Relaxed structures: In2GaN3

The amount of Pb in In2GaN3 was varied, by putting it in place of one Ga atom (site 2 of 2) in cells of 36 and 24 atoms. In each cell the atoms and the lattice relaxed.

In2GaN3 (Cm), relaxed in PBEsol (VASP):
{"group": "Cm", "cell": {"a": 12.608, "b": 3.404, "c": 8.108, "beta": 104.81}, "sites": [["Ga", "2a", 0.1151, 0, 0.2183], ["Ga", "2a", 0.2179, 0.5, 0.9503], ["In", "2a", 0.0582, 0, 0.6115], ["In", "2a", 0.2738, 0.5, 0.5558], ["In", "2a", 0.3887, 0, 0.2714], ["In", "2a", 0.4439, 0, 0.8966], ["N", "2a", 0.1042, 0.5, 0.0825], ["N", "2a", 0.1562, 0.5, 0.7051], ["N", "2a", 0.2542, 0, 0.3911], ["N", "2a", 0.3029, 0, 0.0055], ["N", "2a", 0.4288, 0.5, 0.7354], ["N", "2a", 0.496, 0.5, 0.3364]]}

Pb substituting for Ga (site 2 of 2) in In2GaN3 (Cm), 16.7% Pb, relaxed in PBEsol (VASP):
36
Lattice="-2.1029 0 7.9037 -6.3593 -5.1693 0.005 6.3593 -5.1693 -0.005" pbc="T T T"
Pb 3.449 -6.892 0.365
Ga -2.872 -5.228 0.387
Ga 3.487 -3.388 0.381
In 0.428 -8.645 0.84
In 0.428 -5.14 0.84
In 0.57 -1.723 0.841
N 0.361 -6.892 2.081
N -6.016 -5.187 2.112
N 0.343 -3.429 2.107
N -2.596 -8.613 2.328
N -2.596 -5.172 2.328
N -2.603 -1.723 2.531
In -1.554 -6.892 3.07
In 4.819 -5.144 3.089
In -1.54 -3.472 3.094
In -4.408 -5.171 3.516
In 1.952 -3.445 3.511
In 1.896 -6.892 3.575
N -4.51 -6.892 4.809
N 1.844 -5.153 4.827
N -4.515 -3.462 4.832
N -1.332 -6.892 5.248
N -7.685 -5.168 5.236
N -1.326 -3.447 5.231
In -0.131 -8.637 5.726
In -0.131 -5.148 5.726
In -0.12 -1.723 5.753
Ga 3.297 -5.136 6.134
Ga -3.062 -3.479 6.139
Ga -3.103 -6.892 6.168
N -3.266 -8.613 7.241
N -3.266 -5.171 7.241
N -3.056 -1.723 7.156
N -5.922 -6.892 7.849
N 0.286 -4.961 7.824
N -6.074 -3.655 7.829

Pb substituting for Ga (site 2 of 2) in In2GaN3 (Cm), 25% Pb, relaxed in PBEsol (VASP):
24
Lattice="-6.3849 1.7323 0.009 0.0031 6.9408 0.0008 2.1147 -3.4704 -7.9327" pbc="T T T"
Pb -0.807 -1.746 -7.568
Ga -0.765 1.734 -7.542
In -3.771 0.037 -7.052
In -3.832 3.431 -7.085
N -3.891 5.198 -5.851
N -3.946 1.74 -5.775
N -0.498 1.735 -5.594
N -0.483 -1.732 -5.384
In 0.584 3.441 -4.863
In 0.553 0.032 -4.793
In -2.313 1.746 -4.391
In -2.354 5.196 -4.341
N -2.399 0.015 -3.091
N -2.439 3.456 -3.076
N -5.611 5.211 -2.714
N -5.576 1.722 -2.634
In -4.428 3.494 -2.161
In -4.386 6.91 -2.198
Ga -0.951 -0.027 -1.764
Ga -0.964 3.499 -1.787
N -0.957 1.741 -0.764
N -1.164 5.205 -0.667
N -3.959 3.655 -0.074
N -3.993 6.741 -0.089
